Relaxed structures: SnHgSe2

A second layer was laid on a sheet of SnHgSe2, in different stackings. The atoms and the in-plane lattice relaxed, and the threefold axis kept the layers from sliding.

A sheet of SnHgSe2, relaxed in r2SCAN+D3(BJ) (our DFT code):
4
Lattice="4.2123 0 0 -2.1061 3.6479 0 0 0 18.2279" pbc="T T F"
Se 2.106 1.216 6.611
Hg 0 0 7.442
Sn 0 0 10.334
Se 2.106 1.216 11.676

A sheet of SnHgSe2, relaxed in rVV10 (our DFT code):
4
Lattice="4.2985 0 0 -2.1492 3.7226 0 0 0 18.2279" pbc="T T F"
Se 2.149 1.241 6.551
Hg 0 0 7.409
Sn 0 0 10.373
Se 2.149 1.241 11.729

A sheet of SnHgSe2, relaxed in LDA (CP2K):
4
Lattice="4.1569 0 0 -2.0785 3.6 0 0 0 18.2279" pbc="T T F"
Se 2.078 1.2 6.631
Hg 0 0 7.49
Sn 0 0 10.299
Se 2.078 1.2 11.643

A sheet of SnHgSe2, two layers, parallel, Se over Se, relaxed in r2SCAN+D3(BJ) (our DFT code):
8
Lattice="4.2063 0 0 -2.1032 3.6428 0 0 0 27.0572" pbc="T T F"
Se 0 0 6.633
Hg 0 2.429 7.471
Sn 0 2.429 10.358
Se 0 0 11.703
Se 0 0 15.35
Hg 0 2.429 16.208
Sn 0 2.429 19.086
Se 0 0 20.424

A sheet of SnHgSe2, two layers, parallel, Se over Se, relaxed in rVV10 (our DFT code):
8
Lattice="4.2944 0 0 -2.1472 3.7191 0 0 0 27.0572" pbc="T T F"
Se 0 0 6.614
Hg 0 2.479 7.473
Sn 0 2.479 10.438
Se 0 0 11.806
Se 0 0 15.237
Hg 0 2.479 16.142
Sn 0 2.479 19.087
Se 0 0 20.435

A sheet of SnHgSe2, two layers, parallel, Se over Se, relaxed in LDA (CP2K):
8
Lattice="4.1485 0 0 -2.0743 3.5927 0 0 0 27.0572" pbc="T T F"
Se 0 0 6.793
Hg 0 2.395 7.665
Sn 0 2.395 10.476
Se 0 0 11.835
Se 0 0 15.201
Hg 0 2.395 16.116
Sn 0 2.395 18.907
Se 0 0 20.239

A sheet of SnHgSe2, two layers, parallel, Se over Sn, relaxed in r2SCAN+D3(BJ) (our DFT code):
8
Lattice="4.2145 0 0 -2.1073 3.6499 0 0 0 26.3572" pbc="T T F"
Se 0 0 6.67
Hg 0 2.433 7.508
Sn 0 2.433 10.391
Se 0 0 11.72
Se 0 2.433 14.636
Hg 2.107 1.217 15.476
Sn 2.107 1.217 18.351
Se 0 2.433 19.681

A sheet of SnHgSe2, two layers, parallel, Se over Sn, relaxed in rVV10 (our DFT code):
8
Lattice="4.3103 0 0 -2.1551 3.7328 0 0 0 26.3572" pbc="T T F"
Se 0 0 6.626
Hg 0 2.489 7.472
Sn 0 2.489 10.432
Se 0 0 11.778
Se 0 2.489 14.577
Hg 2.155 1.244 15.438
Sn 2.155 1.244 18.384
Se 0 2.489 19.725

A sheet of SnHgSe2, two layers, parallel, Se over Sn, relaxed in LDA (CP2K):
8
Lattice="4.1429 0 0 -2.0714 3.5878 0 0 0 26.3572" pbc="T T F"
Se 0 0 6.787
Hg 0 2.392 7.687
Sn 0 2.392 10.49
Se 0 0 11.835
Se 0 2.392 14.492
Hg 2.071 1.196 15.418
Sn 2.071 1.196 18.196
Se 0 2.392 19.527

A sheet of SnHgSe2, two layers, parallel, Se over a hollow, relaxed in r2SCAN+D3(BJ) (our DFT code):
8
Lattice="4.21 0 0 -2.105 3.646 0 0 0 26.3572" pbc="T T F"
Se 0 0 6.627
Hg 0 2.431 7.469
Sn 0 2.431 10.352
Se 0 0 11.687
Se 2.105 1.215 14.663
Hg 0 0 15.519
Sn 0 0 18.39
Se 2.105 1.215 19.725

A sheet of SnHgSe2, two layers, parallel, Se over a hollow, relaxed in rVV10 (our DFT code):
8
Lattice="4.3058 0 0 -2.1529 3.7289 0 0 0 26.3572" pbc="T T F"
Se 0 0 6.579
Hg 0 2.486 7.43
Sn 0 2.486 10.39
Se 0 0 11.743
Se 2.153 1.243 14.604
Hg 0 0 15.482
Sn 0 0 18.428
Se 2.153 1.243 19.776

A sheet of SnHgSe2, two layers, parallel, Se over a hollow, relaxed in LDA (CP2K):
8
Lattice="4.1329 0 0 -2.0665 3.5792 0 0 0 26.3572" pbc="T T F"
Se 0 0 6.744
Hg 0 2.386 7.656
Sn 0 2.386 10.456
Se 0 0 11.813
Se 2.066 1.193 14.505
Hg 0 0 15.459
Sn 0 0 18.23
Se 2.066 1.193 19.569

A sheet of SnHgSe2, two layers, turned 180°, Se over Sn, relaxed in r2SCAN+D3(BJ) (our DFT code):
8
Lattice="4.2123 0 0 -2.1061 3.648 0 0 0 26.3572" pbc="T T F"
Se 0 0 6.599
Hg 0 2.432 7.436
Sn 0 2.432 10.321
Se 0 0 11.652
Se 0 2.432 14.695
Hg 0 0 15.544
Sn 0 0 18.425
Se 0 2.432 19.761

A sheet of SnHgSe2, two layers, turned 180°, Se over Sn, relaxed in rVV10 (our DFT code):
8
Lattice="4.3053 0 0 -2.1526 3.7285 0 0 0 26.3572" pbc="T T F"
Se 0 0 6.539
Hg 0 2.486 7.39
Sn 0 2.486 10.352
Se 0 0 11.699
Se 0 2.486 14.641
Hg 0 0 15.518
Sn 0 0 18.472
Se 0 2.486 19.821

A sheet of SnHgSe2, two layers, turned 180°, Se over Sn, relaxed in LDA (CP2K):
8
Lattice="4.1403 0 0 -2.0701 3.5856 0 0 0 26.3572" pbc="T T F"
Se 0 0 6.693
Hg 0 2.39 7.59
Sn 0 2.39 10.394
Se 0 0 11.743
Se 0 2.39 14.578
Hg 0 0 15.508
Sn 0 0 18.293
Se 0 2.39 19.633
